Relaxed structures: Zr4Sn

The amount of Y in Zr4Sn was varied, by putting it in place of one Zr atom (11-fold site) in cells of 20 and 10 atoms. In each cell the atoms and the lattice relaxed.

Zr4Sn (Imma), relaxed in PBEsol:
{"group": "Imma", "cell": {"a": 4.842, "b": 6.036, "c": 14.743}, "sites": [["Sn", "4e", 0, 0.25, 0.6104], ["Zr", "4a", 0, 0, 0], ["Zr", "4e", 0, 0.25, 0.4017], ["Zr", "8h", 0, 0.0051, 0.1972]]}

Zr4Sn (Imma), relaxed in r2SCAN+D3(BJ):
{"group": "Imma", "cell": {"a": 4.904, "b": 6.056, "c": 14.755}, "sites": [["Sn", "4e", 0, 0.25, 0.6104], ["Zr", "4a", 0, 0, 0], ["Zr", "4e", 0, 0.25, 0.4016], ["Zr", "8h", 0, 0.0049, 0.198]]}

Zr4Sn (Imma), relaxed in HSE06:
{"group": "Imma", "cell": {"a": 4.951, "b": 6.071, "c": 14.761}, "sites": [["Sn", "4e", 0, 0.25, 0.6108], ["Zr", "4a", 0, 0, 0], ["Zr", "4e", 0, 0.25, 0.401], ["Zr", "8h", 0, 0.0044, 0.1981]]}

Y substituting for Zr (11-fold site) in Zr4Sn (Imma), 6.25% Y, relaxed in r2SCAN:
20
Lattice="4.9868 6.1328 -0.0253 4.9858 -6.132 0.025 -2.4931 -3.0355 -7.3938" pbc="T T T"
Zr 2.485 -8.991 -7.293
Zr 2.497 -2.859 -7.297
Zr -0.03 -4.565 -5.951
Zr 5.017 -4.571 -5.935
Sn 0.039 -1.518 -5.764
Sn 4.947 -1.518 -5.763
Y 2.489 -6.231 -4.502
Zr 2.5 -0.055 -4.513
Zr 2.489 -3.131 -4.399
Zr 2.496 2.893 -4.44
Zr 4.993 -3.173 -2.997
Zr 4.98 2.957 -3.006
Zr 0.032 -0.039 -2.84
Zr 4.956 -0.046 -2.826
Sn 2.483 -1.506 -1.636
Sn 7.49 -1.516 -1.622
Zr 2.493 1.549 -1.461
Zr 7.482 1.572 -1.449
Zr 4.978 -2.845 -0.146
Zr 4.993 3.247 -0.104

Y substituting for Zr (11-fold site) in Zr4Sn (Imma), 6.25% Y, relaxed in PBEsol:
20
Lattice="4.8908 6.0697 -0.0226 4.8893 -6.0685 0.0228 -2.4455 -3.007 -7.3489" pbc="T T T"
Zr 2.434 -8.926 -7.274
Zr 2.453 -2.864 -7.27
Zr -0.032 -4.52 -5.915
Zr 4.921 -4.527 -5.897
Sn 0.033 -1.506 -5.738
Sn 4.857 -1.505 -5.734
Y 2.438 -6.151 -4.457
Zr 2.454 -0.045 -4.481
Zr 2.441 -3.086 -4.391
Zr 2.447 2.875 -4.446
Zr 4.882 2.941 -2.964
Zr 4.897 -3.126 -2.95
Zr 0.035 -0.025 -2.835
Zr 4.857 -0.027 -2.813
Sn 2.437 -1.493 -1.618
Sn 7.343 -1.502 -1.607
Zr 2.445 1.536 -1.453
Zr 7.336 1.556 -1.445
Zr 4.886 -2.848 -0.116
Zr 4.893 3.186 -0.084

Y substituting for Zr (11-fold site) in Zr4Sn (Imma), 6.25% Y, relaxed in r2SCAN+D3(BJ):
20
Lattice="4.9504 6.0964 -0.0231 4.9491 -6.0954 0.0227 -2.4748 -3.0201 -7.3553" pbc="T T T"
Zr 2.468 -8.951 -7.263
Zr 2.479 -2.856 -7.264
Zr -0.03 -4.54 -5.923
Zr 4.98 -4.545 -5.906
Sn 0.036 -1.509 -5.737
Sn 4.914 -1.509 -5.736
Y 2.47 -6.187 -4.473
Zr 2.481 -0.05 -4.486
Zr 2.471 -3.11 -4.376
Zr 2.478 2.885 -4.415
Zr 4.956 -3.151 -2.979
Zr 4.943 2.942 -2.988
Zr 0.029 -0.037 -2.834
Zr 4.922 -0.042 -2.819
Sn 2.466 -1.498 -1.626
Sn 7.434 -1.508 -1.611
Zr 2.474 1.539 -1.451
Zr 7.427 1.561 -1.438
Zr 4.943 -2.842 -0.134
Zr 4.956 3.218 -0.1

Y substituting for Zr (11-fold site) in Zr4Sn (Imma), 6.25% Y, relaxed in HSE06:
20
Lattice="4.9912 6.1231 -0.0269 4.9906 -6.1227 0.0263 -2.4952 -3.0288 -7.3601" pbc="T T T"
Zr 2.488 -8.962 -7.251
Zr 2.5 -2.836 -7.26
Zr -0.029 -4.555 -5.919
Zr 5.02 -4.563 -5.902
Sn 0.043 -1.515 -5.732
Sn 4.949 -1.515 -5.733
Y 2.492 -6.223 -4.494
Zr 2.502 -0.055 -4.498
Zr 2.491 -3.123 -4.371
Zr 2.498 2.896 -4.41
Zr 4.998 -3.178 -2.992
Zr 4.984 2.943 -2.999
Zr 0.032 -0.055 -2.817
Zr 4.961 -0.062 -2.808
Sn 2.484 -1.505 -1.633
Sn 7.497 -1.517 -1.617
Zr 2.494 1.542 -1.459
Zr 7.489 1.567 -1.447
Zr 4.979 -2.823 -0.156
Zr 5.001 3.257 -0.107

Y substituting for Zr (11-fold site) in Zr4Sn (Imma), 12.5% Y, relaxed in r2SCAN:
10
Lattice="-4.984 0 0 0 6.1887 -0.0355 2.492 -3.0507 -7.4287" pbc="T T T"
Zr -2.492 -2.887 -7.333
Zr 0 1.592 -6.01
Sn 0 -1.538 -5.814
Y -2.492 -0.092 -4.537
Zr -2.492 2.983 -4.453
Zr 0 2.997 -3.055
Zr 0 -0.027 -2.795
Sn -2.492 4.672 -1.655
Zr -2.492 1.587 -1.466
Zr 0 3.309 -0.184

Y substituting for Zr (11-fold site) in Zr4Sn (Imma), 12.5% Y, relaxed in PBEsol:
10
Lattice="-4.8864 0 0 0 6.1174 -0.0284 2.4432 -3.0239 -7.391" pbc="T T T"
Zr -2.443 -2.887 -7.315
Zr 0 1.566 -5.974
Sn 0 -1.526 -5.794
Y -2.443 -0.088 -4.5
Zr -2.443 2.951 -4.459
Zr 0 2.98 -3.01
Zr 0 -0.008 -2.782
Sn -2.443 4.613 -1.636
Zr -2.443 1.567 -1.461
Zr 0 3.241 -0.153

Y substituting for Zr (11-fold site) in Zr4Sn (Imma), 12.5% Y, relaxed in r2SCAN+D3(BJ):
10
Lattice="-4.9477 0 0 0 6.1501 -0.0334 2.4738 -3.0339 -7.3898" pbc="T T T"
Zr -2.474 -2.882 -7.302
Zr 0 1.58 -5.978
Sn 0 -1.527 -5.785
Y -2.474 -0.083 -4.508
Zr -2.474 2.972 -4.429
Zr 0 2.98 -3.035
Zr 0 -0.025 -2.792
Sn -2.474 4.642 -1.643
Zr -2.474 1.576 -1.455
Zr 0 3.274 -0.172

Y substituting for Zr (11-fold site) in Zr4Sn (Imma), 12.5% Y, relaxed in HSE06:
10
Lattice="-4.9882 0 0 0 6.1826 -0.0282 2.4941 -3.0563 -7.3955" pbc="T T T"
Zr -2.494 -2.883 -7.293
Zr 0 1.587 -5.973
Sn 0 -1.543 -5.783
Y -2.494 -0.092 -4.527
Zr -2.494 2.985 -4.413
Zr 0 2.977 -3.038
Zr 0 -0.05 -2.78
Sn -2.494 4.662 -1.644
Zr -2.494 1.578 -1.466
Zr 0 3.317 -0.187
